In2Ga3As4Bi (I-4m2)

In2Ga3As4Bi was built from In2Ga3As4Sb (I-4m2; itself made from GaAs by substitution) by replacing Sb by Bi.

Our DFT code relaxed the cell in r2SCAN, with our DFT code's soft PAW datasets, plane waves to 500 eV, Gaussian smearing of 0.1 eV. A copy was also relaxed with PBEsol (our DFT code).

Computing times, on virtual CPUs of a shared AMD EPYC server
Method | k-points | One run
r2SCAN (our DFT code) | 7×7×7 | 2.7 min on 1 CPU
PBEsol (our DFT code) | 7×7×7 | 2.4 min on 1 CPU
SCAN+rVV10 (VASP) | 7×7×7 | not given
LAK (VASP) | 7×7×7 | not given
HSE06 (our DFT code) | 7×7×7 | 2 min on 16 CPUs
One run is the wall time to compute the 10-atom cell from scratch, at fixed geometry with those k-points, plus any analysis of its bands, orbitals and charges, which differs between methods.

For the thermal conductivity, force constants were fitted to randomly displaced supercells, with k-meshes of their own, for the phonons' Boltzmann equation with three-phonon, four-phonon and isotope scattering. The crystal is perfect, ordered and at its 0 K volume, and conduction and scattering by electrons are left out. With r2SCAN or PBEsol, half of about 90 measured crystals came within a fifth and nine in ten within a factor of 2, not counting the softest and most anharmonic, for which no value is given. Where a gap was too narrow for Born charges, long-range dipole forces are left out, which in tests changed a value by up to about 10%. A random alloy can conduct several times less than an ordered one, and tens of times less if its masses differ widely. A learned potential lacks long-range dipole forces, and is typically 10 to 25% from DFT.

The crystal is tetragonal (I-4m2). Its primitive cell in JSON:
{"lattice_angstrom": [[0.0, -4.2029, 0.0], [-4.2029, 0.0, 0.0], [2.1014, -2.1014, -15.0921]], "species": ["Ga", "Ga", "Ga", "As", "As", "As", "As", "In", "In", "Bi"], "fractional": [[0.9101, 0.0899, 0.1799], [0.0899, 0.9101, 0.8201], [0.5, 0.5, 0.0], [0.6347, 0.8653, 0.7306], [0.045, 0.455, 0.9101], [0.455, 0.045, 0.0899], [0.8653, 0.6347, 0.2694], [0.3128, 0.6872, 0.3745], [0.6872, 0.3128, 0.6255], [0.25, 0.25, 0.5]]}

At 0 K, r2SCAN finds no imaginary vibration at the zone centre.

Property | r2SCAN | PBEsol
Formation energy (eV/atom) | −0.295 | −0.152
Volume per atom (Å³) | 26.66 | 26.47
Mean lattice thermal conductivity at 300 K (W/(m K)) | 4.5 | 2.8
Bulk modulus (GPa) | n/a | 56

It has no band gap in r2SCAN, and the states at the Fermi level are mainly Bi p and In p. It has none in HSE06 either. The tight-binding model GFN1-xTB has no result, as it failed a test of convergence.